Relaxed structures: YbMn2Ge2

Biaxial strain was applied to YbMn2Ge2 in the (001) plane. Positive strain is tensile. The atoms and the rest of the lattice relaxed, so that the only stress is the imposed one.

YbMn2Ge2 (I4/mmm), spin-polarized, not the ground state, relaxed in r2SCAN (VASP):
{"group": "I4/mmm", "cell": {"a": 4.151, "c": 10.863}, "sites": [["Ge", "4e", 0, 0, 0.384], ["Mn", "4d", 0, 0.5, 0.25], ["Yb", "2a", 0, 0, 0]]}

YbMn2Ge2 (I4/mmm), -1.6% biaxial strain in the (001) plane, spin-polarized, not the ground state, relaxed in r2SCAN (VASP):
{"group": "I4/mmm", "cell": {"a": 4.085, "c": 10.974}, "sites": [["Ge", "4e", 0, 0, 0.3853], ["Mn", "4d", 0, 0.5, 0.25], ["Yb", "2a", 0, 0, 0]]}

YbMn2Ge2 (I4/mmm), -1.6% biaxial strain in the (001) plane, spin-polarized, not the ground state, relaxed in PBEsol (VASP):
{"group": "I4/mmm", "cell": {"a": 3.821, "c": 10.829}, "sites": [["Ge", "4e", 0, 0, 0.3811], ["Mn", "4d", 0, 0.5, 0.25], ["Yb", "2a", 0, 0, 0]]}

YbMn2Ge2 (I4/mmm), -0.8% biaxial strain in the (001) plane, spin-polarized, not the ground state, relaxed in r2SCAN (VASP):
{"group": "I4/mmm", "cell": {"a": 4.118, "c": 10.918}, "sites": [["Ge", "4e", 0, 0, 0.3847], ["Mn", "4d", 0, 0.5, 0.25], ["Yb", "2a", 0, 0, 0]]}

YbMn2Ge2 (I4/mmm), -0.8% biaxial strain in the (001) plane, spin-polarized, not the ground state, relaxed in PBEsol (VASP):
{"group": "I4/mmm", "cell": {"a": 3.852, "c": 10.757}, "sites": [["Ge", "4e", 0, 0, 0.3803], ["Mn", "4d", 0, 0.5, 0.25], ["Yb", "2a", 0, 0, 0]]}

YbMn2Ge2 (I4/mmm), +0.8% biaxial strain in the (001) plane, spin-polarized, not the ground state, relaxed in r2SCAN (VASP):
{"group": "I4/mmm", "cell": {"a": 4.185, "c": 10.809}, "sites": [["Ge", "4e", 0, 0, 0.3834], ["Mn", "4d", 0, 0.5, 0.25], ["Yb", "2a", 0, 0, 0]]}

YbMn2Ge2 (I4/mmm), +0.8% biaxial strain in the (001) plane, spin-polarized, not the ground state, relaxed in PBEsol (VASP):
{"group": "I4/mmm", "cell": {"a": 3.914, "c": 10.621}, "sites": [["Ge", "4e", 0, 0, 0.3788], ["Mn", "4d", 0, 0.5, 0.25], ["Yb", "2a", 0, 0, 0]]}

YbMn2Ge2 (I4/mmm), +1.6% biaxial strain in the (001) plane, spin-polarized, not the ground state, relaxed in r2SCAN (VASP):
{"group": "I4/mmm", "cell": {"a": 4.218, "c": 10.753}, "sites": [["Ge", "4e", 0, 0, 0.3826], ["Mn", "4d", 0, 0.5, 0.25], ["Yb", "2a", 0, 0, 0]]}

YbMn2Ge2 (I4/mmm), +1.6% biaxial strain in the (001) plane, spin-polarized, not the ground state, relaxed in PBEsol (VASP):
{"group": "I4/mmm", "cell": {"a": 3.945, "c": 10.557}, "sites": [["Ge", "4e", 0, 0, 0.378], ["Mn", "4d", 0, 0.5, 0.25], ["Yb", "2a", 0, 0, 0]]}

YbMn2Ge2 (I4/mmm), +1.6% biaxial strain in the (001) plane, other dimensions held, spin-polarized, not the ground state, relaxed in r2SCAN (VASP):
{"group": "I4/mmm", "cell": {"a": 4.218, "c": 10.863}, "sites": [["Ge", "4e", 0, 0, 0.3829], ["Mn", "4d", 0, 0.5, 0.25], ["Yb", "2a", 0, 0, 0]]}

YbMn2Ge2 (I4/mmm), +1.6% biaxial strain in the (001) plane, other dimensions held, spin-polarized, not the ground state, relaxed in PBEsol (VASP):
{"group": "I4/mmm", "cell": {"a": 3.945, "c": 10.688}, "sites": [["Ge", "4e", 0, 0, 0.3779], ["Mn", "4d", 0, 0.5, 0.25], ["Yb", "2a", 0, 0, 0]]}
